Relaxed structures: ZrTi3Fe4

One point defect at a time was put into ZrTi3Fe4: Zr-on-Ti antisite (site 2 of 3); Zr-on-Fe antisite; Ti-on-Zr antisite. The perfect cell has 32 atoms. Its lattice was held, and the atoms relaxed.

ZrTi3Fe4 (P4/mmm), relaxed in r2SCAN:
{"group": "P4/mmm", "cell": {"a": 4.235, "c": 5.999}, "sites": [["Fe", "4i", 0, 0.5, 0.2589], ["Ti", "1b", 0, 0, 0.5], ["Ti", "1c", 0.5, 0.5, 0], ["Ti", "1d", 0.5, 0.5, 0.5], ["Zr", "1a", 0, 0, 0]]}

ZrTi3Fe4 (P4/mmm), relaxed in r2SCAN+rVV10:
{"group": "P4/mmm", "cell": {"a": 4.223, "c": 5.984}, "sites": [["Fe", "4i", 0, 0.5, 0.2588], ["Ti", "1b", 0, 0, 0.5], ["Ti", "1c", 0.5, 0.5, 0], ["Ti", "1d", 0.5, 0.5, 0.5], ["Zr", "1a", 0, 0, 0]]}

A neutral Zr-on-Ti antisite (site 2 of 3) in ZrTi3Fe4 (P4/mmm), 32-atom cell, relaxed in r2SCAN:
{"group": "I4/mmm", "cell": {"a": 8.47, "c": 11.998}, "sites": [["Fe", "16n", 0, 0.2495, 0.1294], ["Fe", "16n", 0, 0.2545, 0.3687], ["Ti", "2a", 0, 0, 0], ["Ti", "4c", 0, 0.5, 0], ["Ti", "4d", 0, 0.5, 0.25], ["Ti", "4e", 0, 0, 0.247], ["Ti", "8f", 0.25, 0.25, 0.25], ["Zr", "2b", 0, 0, 0.5], ["Zr", "8h", 0.2473, 0.2473, 0]]}

A neutral Zr-on-Ti antisite (site 2 of 3) in ZrTi3Fe4 (P4/mmm), 32-atom cell, relaxed in PBEsol:
{"group": "I4/mmm", "cell": {"a": 8.395, "c": 11.919}, "sites": [["Fe", "16n", 0, 0.2494, 0.3705], ["Fe", "16n", 0, 0.2547, 0.1316], ["Ti", "2b", 0, 0, 0.5], ["Ti", "4c", 0, 0.5, 0], ["Ti", "4d", 0, 0.5, 0.25], ["Ti", "4e", 0, 0, 0.253], ["Ti", "8f", 0.25, 0.25, 0.25], ["Zr", "2a", 0, 0, 0], ["Zr", "8h", 0.2472, 0.2472, 0.5]]}

A neutral Zr-on-Ti antisite (site 2 of 3) in ZrTi3Fe4 (P4/mmm), 32-atom cell, relaxed in r2SCAN+rVV10:
{"group": "I4/mmm", "cell": {"a": 8.446, "c": 11.967}, "sites": [["Fe", "16n", 0, 0.2495, 0.1294], ["Fe", "16n", 0, 0.2545, 0.3686], ["Ti", "2a", 0, 0, 0], ["Ti", "4c", 0, 0.5, 0], ["Ti", "4d", 0, 0.5, 0.25], ["Ti", "4e", 0, 0, 0.2471], ["Ti", "8f", 0.25, 0.25, 0.25], ["Zr", "2b", 0, 0, 0.5], ["Zr", "8h", 0.2473, 0.2473, 0]]}

A neutral Zr-on-Fe antisite in ZrTi3Fe4 (P4/mmm), 32-atom cell, relaxed in r2SCAN (doubtful: the result may have an error that comes from the set-up or the analysis):
32
Lattice="0 8.4698 0 -8.4698 0 0 4.2349 4.2349 5.999" pbc="T T T"
Zr -4.235 4.253 0.021
Ti -6.325 6.352 0.022
Ti -2.145 6.352 0.022
Zr -4.235 8.451 0.021
Zr 0 2.117 1.521
Fe -4.235 6.352 1.548
Fe -4.235 2.117 1.56
Fe -6.333 4.268 1.559
Fe -2.137 4.268 1.559
Fe 0 6.352 1.561
Fe -6.333 8.436 1.559
Fe -2.137 8.436 1.559
Ti -4.235 4.263 2.983
Ti -6.318 6.352 2.978
Ti -2.152 6.352 2.978
Ti -4.235 8.441 2.983
Ti -6.286 10.587 3.046
Ti -2.183 10.587 3.046
Ti 0 4.332 3.052
Ti 0 8.372 3.052
Fe -2.117 4.238 4.449
Fe 2.117 4.238 4.449
Fe -4.235 6.352 4.411
Fe -2.117 8.466 4.449
Fe 2.117 8.466 4.449
Fe -4.235 10.587 4.449
Fe 0 6.352 4.45
Fe 0 10.587 4.485
Ti -2.047 6.352 5.921
Ti 2.047 6.352 5.921
Zr -4.235 8.525 5.96
Zr -4.235 12.649 5.96

A neutral Zr-on-Fe antisite in ZrTi3Fe4 (P4/mmm), 32-atom cell, relaxed in PBEsol (doubtful: the result may have an error that comes from the set-up or the analysis):
32
Lattice="0 8.3948 0 -8.3948 0 0 4.1974 4.1974 5.9594" pbc="T T T"
Zr -4.197 4.212 0.019
Ti -6.263 6.296 0.026
Ti -2.132 6.296 0.026
Zr -4.197 8.38 0.019
Zr 0 2.099 1.529
Fe -6.278 4.229 1.548
Fe -2.117 4.229 1.548
Fe -4.197 6.296 1.543
Fe -6.278 8.363 1.548
Fe -2.117 8.363 1.548
Fe -4.197 2.099 1.551
Fe 0 6.296 1.556
Ti -4.197 4.228 2.961
Ti 0 4.294 3.031
Ti -6.263 6.296 2.96
Ti -2.132 6.296 2.96
Ti 0 8.298 3.031
Ti -4.197 8.364 2.961
Ti -6.226 10.494 3.027
Ti -2.169 10.494 3.027
Fe -2.098 4.202 4.417
Fe 2.098 4.202 4.417
Fe -4.197 6.296 4.387
Fe 0 6.296 4.414
Fe -2.098 8.39 4.417
Fe 2.098 8.39 4.417
Fe -4.197 10.494 4.407
Fe 0 10.494 4.454
Ti -2.036 6.296 5.887
Ti 2.036 6.296 5.887
Zr -4.197 8.46 5.914
Zr -4.197 12.528 5.914

A neutral Zr-on-Fe antisite in ZrTi3Fe4 (P4/mmm), 32-atom cell, relaxed in r2SCAN+rVV10 (doubtful: the result may have an error that comes from the set-up or the analysis):
32
Lattice="0 8.4464 0 -8.4464 0 0 4.2232 4.2232 5.9836" pbc="T T T"
Zr -4.223 4.241 0.021
Ti -6.309 6.335 0.022
Ti -2.138 6.335 0.022
Zr -4.223 8.428 0.021
Zr 0 2.112 1.513
Fe -4.223 6.335 1.545
Fe -4.223 2.112 1.556
Fe -6.315 4.256 1.556
Fe -2.131 4.256 1.556
Fe 0 6.335 1.557
Fe -6.315 8.413 1.556
Fe -2.131 8.413 1.556
Ti -4.223 4.251 2.976
Ti 0 4.318 3.044
Ti -6.301 6.335 2.971
Ti -2.145 6.335 2.971
Ti -4.223 8.419 2.976
Ti 0 8.351 3.044
Ti -6.271 10.558 3.037
Ti -2.176 10.558 3.037
Fe -2.111 4.226 4.437
Fe 2.111 4.226 4.437
Fe -4.223 6.335 4.4
Fe 0 6.335 4.438
Fe -2.111 8.443 4.437
Fe 2.111 8.443 4.437
Fe -4.223 10.558 4.438
Fe 0 10.558 4.473
Ti -2.041 6.335 5.907
Ti 2.041 6.335 5.907
Zr -4.223 8.501 5.945
Zr -4.223 12.615 5.945

A neutral Ti-on-Zr antisite in ZrTi3Fe4 (P4/mmm), 32-atom cell, relaxed in r2SCAN:
{"group": "I4/mmm", "cell": {"a": 8.47, "c": 11.998}, "sites": [["Fe", "16n", 0, 0.2454, 0.1265], ["Fe", "16n", 0, 0.2505, 0.37], ["Ti", "2a", 0, 0, 0], ["Ti", "4d", 0, 0.5, 0.25], ["Ti", "4e", 0, 0, 0.2468], ["Ti", "8f", 0.25, 0.25, 0.25], ["Ti", "8h", 0.2463, 0.2463, 0], ["Zr", "2b", 0, 0, 0.5], ["Zr", "4c", 0, 0.5, 0]]}

A neutral Ti-on-Zr antisite in ZrTi3Fe4 (P4/mmm), 32-atom cell, relaxed in PBEsol:
{"group": "I4/mmm", "cell": {"a": 8.395, "c": 11.919}, "sites": [["Fe", "16n", 0, 0.2453, 0.1265], ["Fe", "16n", 0, 0.2505, 0.3697], ["Ti", "2a", 0, 0, 0], ["Ti", "4d", 0, 0.5, 0.25], ["Ti", "4e", 0, 0, 0.2467], ["Ti", "8f", 0.25, 0.25, 0.25], ["Ti", "8h", 0.2462, 0.2462, 0], ["Zr", "2b", 0, 0, 0.5], ["Zr", "4c", 0, 0.5, 0]]}

A neutral Ti-on-Zr antisite in ZrTi3Fe4 (P4/mmm), 32-atom cell, relaxed in r2SCAN+rVV10:
{"group": "I4/mmm", "cell": {"a": 8.446, "c": 11.967}, "sites": [["Fe", "16n", 0, 0.2454, 0.1266], ["Fe", "16n", 0, 0.2504, 0.37], ["Ti", "2a", 0, 0, 0], ["Ti", "4d", 0, 0.5, 0.25], ["Ti", "4e", 0, 0, 0.2468], ["Ti", "8f", 0.25, 0.25, 0.25], ["Ti", "8h", 0.2463, 0.2463, 0], ["Zr", "2b", 0, 0, 0.5], ["Zr", "4c", 0, 0.5, 0]]}
